Relaxed structures: Sr2HfS4

Films of Sr2HfS4 with (100) faces were cut to different thicknesses. Each has the bulk's composition, and bare surfaces. Indices refer to the conventional cell of the ordered crystal (Pbam). The in-plane lattice was held at the bulk's, and all atoms relaxed.

The (100) surface of Sr2HfS4 (Pbam), 7.3 Å film, relaxed in HSE06:
14
Lattice="11.943 0 0 0 3.9901 0 0 0 19.8481" pbc="T T F"
S 5.229 0 6.677
S 8.263 1.995 7.069
Sr 2.548 0 7.638
Hf 6.071 1.995 8.064
Sr 9.477 0 8.643
S 3.656 1.995 9.112
S 6.557 0 9.886
S 0.585 0 9.962
S 9.627 1.995 10.736
Sr 3.506 0 11.205
Hf 0.1 1.995 11.784
Sr 8.519 0 12.21
S 2.291 1.995 12.78
S 11.201 0 13.171

The (100) surface of Sr2HfS4 (Pbam), 7.3 Å film, relaxed in PBEsol:
14
Lattice="11.7074 0 0 0 3.9546 0 0 0 19.8481" pbc="T T F"
S 5.134 0 6.688
S 8.139 1.977 7.095
Sr 2.459 0 7.611
Hf 5.95 1.977 8.075
Sr 9.326 0 8.684
S 3.543 1.977 9.091
S 6.423 0 9.886
S 0.569 0 9.962
S 9.397 1.977 10.758
Sr 3.473 0 11.164
Hf 0.097 1.977 11.773
Sr 8.313 0 12.237
S 2.286 1.977 12.753
S 10.988 0 13.16

The (100) surface of Sr2HfS4 (Pbam), 7.3 Å film, relaxed in r2SCAN:
14
Lattice="11.9356 0 0 0 3.992 0 0 0 19.8481" pbc="T T F"
S 5.233 0 6.667
S 8.263 1.996 7.075
Sr 2.528 0 7.617
Hf 6.065 1.996 8.054
Sr 9.488 0 8.657
S 3.646 1.996 9.094
S 6.551 0 9.887
S 0.583 0 9.961
S 9.614 1.996 10.754
Sr 3.52 0 11.191
Hf 0.098 1.996 11.794
Sr 8.496 0 12.231
S 2.296 1.996 12.773
S 11.201 0 13.181

The (100) surface of Sr2HfS4 (Pbam), 10.9 Å film, relaxed in HSE06:
21
Lattice="11.943 0 0 0 3.9901 0 0 0 23.4883" pbc="T T F"
S 5.172 0 6.521
S 8.342 1.995 7.059
Sr 2.545 0 7.657
Hf 6.093 1.995 7.877
Sr 9.439 0 8.787
S 3.696 1.995 9.083
S 6.574 0 9.651
S 0.496 0 10.046
S 9.583 1.995 10.93
Sr 3.951 0 11.179
Hf 0 1.995 11.744
Sr 7.992 0 12.309
S 2.36 1.995 12.558
S 11.447 0 13.443
S 5.369 0 13.837
S 8.247 1.995 14.406
Sr 2.504 0 14.701
Hf 5.85 1.995 15.612
Sr 9.398 0 15.832
S 3.601 1.995 16.43
S 6.771 0 16.968

The (100) surface of Sr2HfS4 (Pbam), 10.9 Å film, relaxed in PBEsol:
21
Lattice="11.7074 0 0 0 3.9546 0 0 0 23.4883" pbc="T T F"
S 5.083 0 6.552
S 8.219 1.977 7.08
Sr 2.469 0 7.654
Hf 5.98 1.977 7.909
Sr 9.294 0 8.806
S 3.599 1.977 9.091
S 6.461 0 9.668
S 0.521 0 10.068
S 9.37 1.977 10.921
Sr 3.866 0 11.165
Hf 0 1.977 11.744
Sr 7.842 0 12.323
S 2.338 1.977 12.567
S 11.186 0 13.421
S 5.246 0 13.82
S 8.108 1.977 14.397
Sr 2.414 0 14.683
Hf 5.728 1.977 15.579
Sr 9.238 0 15.834
S 3.488 1.977 16.408
S 6.625 0 16.936

The (100) surface of Sr2HfS4 (Pbam), 10.9 Å film, relaxed in r2SCAN:
21
Lattice="11.9356 0 0 0 3.992 0 0 0 23.4883" pbc="T T F"
S 5.18 0 6.513
S 8.339 1.996 7.05
Sr 2.529 0 7.64
Hf 6.089 1.996 7.87
Sr 9.447 0 8.783
S 3.689 1.996 9.072
S 6.578 0 9.65
S 0.506 0 10.045
S 9.58 1.996 10.929
Sr 3.95 0 11.172
Hf 0 1.996 11.744
Sr 7.986 0 12.316
S 2.356 1.996 12.559
S 11.43 0 13.443
S 5.358 0 13.838
S 8.247 1.996 14.417
Sr 2.489 0 14.705
Hf 5.846 1.996 15.618
Sr 9.407 0 15.849
S 3.597 1.996 16.438
S 6.756 0 16.975

The (100) surface of Sr2HfS4 (Pbam), 14.6 Å film, relaxed in HSE06:
28
Lattice="11.943 0 0 0 3.9901 0 0 0 27.1285" pbc="T T F"
S 5.191 0 6.573
S 8.308 1.995 7.056
Sr 2.569 0 7.663
Hf 6.088 1.995 7.941
Sr 9.405 0 8.765
S 3.689 1.995 9.135
S 6.587 0 9.723
S 0.456 0 9.879
S 9.54 1.995 10.896
Sr 3.999 0 11.225
Hf 11.923 1.995 11.568
Sr 8.121 0 12.457
S 2.313 1.995 12.532
S 11.385 0 13.205
S 5.413 0 13.924
S 8.284 1.995 14.596
Sr 2.149 0 14.671
Hf 5.952 1.995 15.56
Sr 9.97 0 15.903
S 3.569 1.995 16.233
S 6.428 0 17.249
S 0.615 0 17.406
S 9.66 1.995 17.993
Sr 3.433 0 18.364
Hf 0.117 1.995 19.187
Sr 8.541 0 19.466
S 2.336 1.995 20.072
S 11.162 0 20.556

The (100) surface of Sr2HfS4 (Pbam), 14.6 Å film, relaxed in PBEsol:
28
Lattice="11.7074 0 0 0 3.9546 0 0 0 27.1285" pbc="T T F"
S 5.102 0 6.609
S 8.185 1.977 7.089
Sr 2.493 0 7.664
Hf 5.973 1.977 7.98
Sr 9.26 0 8.797
S 3.588 1.977 9.146
S 6.466 0 9.746
S 0.485 0 9.932
S 9.321 1.977 10.9
Sr 3.892 0 11.215
Hf 11.682 1.977 11.6
Sr 7.945 0 12.461
S 2.287 1.977 12.56
S 11.124 0 13.218
S 5.271 0 13.91
S 8.141 1.977 14.568
Sr 2.092 0 14.667
Hf 5.828 1.977 15.528
Sr 9.746 0 15.913
S 3.468 1.977 16.228
S 6.339 0 17.196
S 0.612 0 17.383
S 9.442 1.977 17.983
Sr 3.407 0 18.332
Hf 0.119 1.977 19.148
Sr 8.347 0 19.464
S 2.331 1.977 20.039
S 10.956 0 20.519

The (100) surface of Sr2HfS4 (Pbam), 14.6 Å film, relaxed in r2SCAN:
28
Lattice="11.9356 0 0 0 3.992 0 0 0 27.1285" pbc="T T F"
S 5.197 0 6.561
S 8.306 1.996 7.045
Sr 2.555 0 7.642
Hf 6.085 1.996 7.93
Sr 9.413 0 8.757
S 3.682 1.996 9.119
S 6.589 0 9.717
S 0.468 0 9.885
S 9.536 1.996 10.89
Sr 3.989 0 11.215
Hf 11.913 1.996 11.575
Sr 8.108 0 12.451
S 2.309 1.996 12.534
S 11.366 0 13.21
S 5.398 0 13.919
S 8.277 1.996 14.594
Sr 2.14 0 14.677
Hf 5.946 1.996 15.554
Sr 9.957 0 15.914
S 3.568 1.996 16.239
S 6.436 0 17.243
S 0.621 0 17.412
S 9.65 1.996 18.009
Sr 3.445 0 18.371
Hf 0.117 1.996 19.198
Sr 8.523 0 19.487
S 2.338 1.996 20.083
S 11.165 0 20.567

The (100) surface of Sr2HfS4 (Pbam), 18.2 Å film, relaxed in HSE06:
35
Lattice="11.943 0 0 0 3.9901 0 0 0 30.7687" pbc="T T F"
S 5.192 0 6.532
S 8.32 1.995 7.022
Sr 2.565 0 7.616
Hf 6.096 1.995 7.902
Sr 9.415 0 8.732
S 3.685 1.995 9.081
S 6.586 0 9.679
S 0.497 0 9.916
S 9.566 1.995 10.857
Sr 3.951 0 11.164
Hf 11.929 1.995 11.603
Sr 8.164 0 12.412
S 2.323 1.995 12.559
S 11.374 0 13.244
S 5.413 0 13.777
S 8.332 1.995 14.542
Sr 2.131 0 14.685
Hf 5.972 1.995 15.384
Sr 9.812 0 16.084
S 3.611 1.995 16.227
S 6.53 0 16.992
S 0.569 0 17.524
S 9.62 1.995 18.21
Sr 3.779 0 18.357
Hf 0.014 1.995 19.165
Sr 7.992 0 19.605
S 2.377 1.995 19.912
S 11.446 0 20.853
S 5.357 0 21.09
S 8.258 1.995 21.687
Sr 2.528 0 22.036
Hf 5.847 1.995 22.866
Sr 9.378 0 23.153
S 3.623 1.995 23.746
S 6.751 0 24.237

The (100) surface of Sr2HfS4 (Pbam), 18.2 Å film, relaxed in PBEsol:
35
Lattice="11.7074 0 0 0 3.9546 0 0 0 30.7687" pbc="T T F"
S 5.113 0 6.587
S 8.207 1.977 7.076
Sr 2.498 0 7.636
Hf 5.99 1.977 7.959
Sr 9.282 0 8.785
S 3.596 1.977 9.11
S 6.473 0 9.722
S 0.529 0 9.979
S 9.355 1.977 10.883
Sr 3.856 0 11.173
Hf 11.697 1.977 11.649
Sr 7.981 0 12.43
S 2.307 1.977 12.597
S 11.127 0 13.27
S 5.271 0 13.792
S 8.191 1.977 14.526
Sr 2.093 0 14.695
Hf 5.854 1.977 15.384
Sr 9.615 0 16.074
S 3.517 1.977 16.243
S 6.436 0 16.976
S 0.58 0 17.499
S 9.401 1.977 18.172
Sr 3.726 0 18.339
Hf 0.011 1.977 19.12
Sr 7.851 0 19.595
S 2.353 1.977 19.886
S 11.178 0 20.789
S 5.234 0 21.047
S 8.112 1.977 21.659
Sr 2.425 0 21.984
Hf 5.717 1.977 22.81
Sr 9.209 0 23.132
S 3.5 1.977 23.693
S 6.594 0 24.182

The (100) surface of Sr2HfS4 (Pbam), 18.2 Å film, relaxed in r2SCAN:
35
Lattice="11.9356 0 0 0 3.992 0 0 0 30.7687" pbc="T T F"
S 5.2 0 6.522
S 8.32 1.996 7.013
Sr 2.553 0 7.597
Hf 6.094 1.996 7.892
Sr 9.426 0 8.726
S 3.681 1.996 9.067
S 6.589 0 9.675
S 0.509 0 9.922
S 9.563 1.996 10.853
Sr 3.941 0 11.156
Hf 11.921 1.996 11.611
Sr 8.144 0 12.401
S 2.32 1.996 12.561
S 11.358 0 13.25
S 5.397 0 13.778
S 8.322 1.996 14.532
Sr 2.128 0 14.695
Hf 5.968 1.996 15.384
Sr 9.808 0 16.074
S 3.613 1.996 16.236
S 6.539 0 16.991
S 0.578 0 17.519
S 9.616 1.996 18.208
Sr 3.792 0 18.368
Hf 0.015 1.996 19.158
Sr 7.994 0 19.613
S 2.372 1.996 19.916
S 11.427 0 20.847
S 5.347 0 21.094
S 8.255 1.996 21.702
Sr 2.509 0 22.042
Hf 5.841 1.996 22.876
Sr 9.382 0 23.172
S 3.616 1.996 23.756
S 6.736 0 24.247
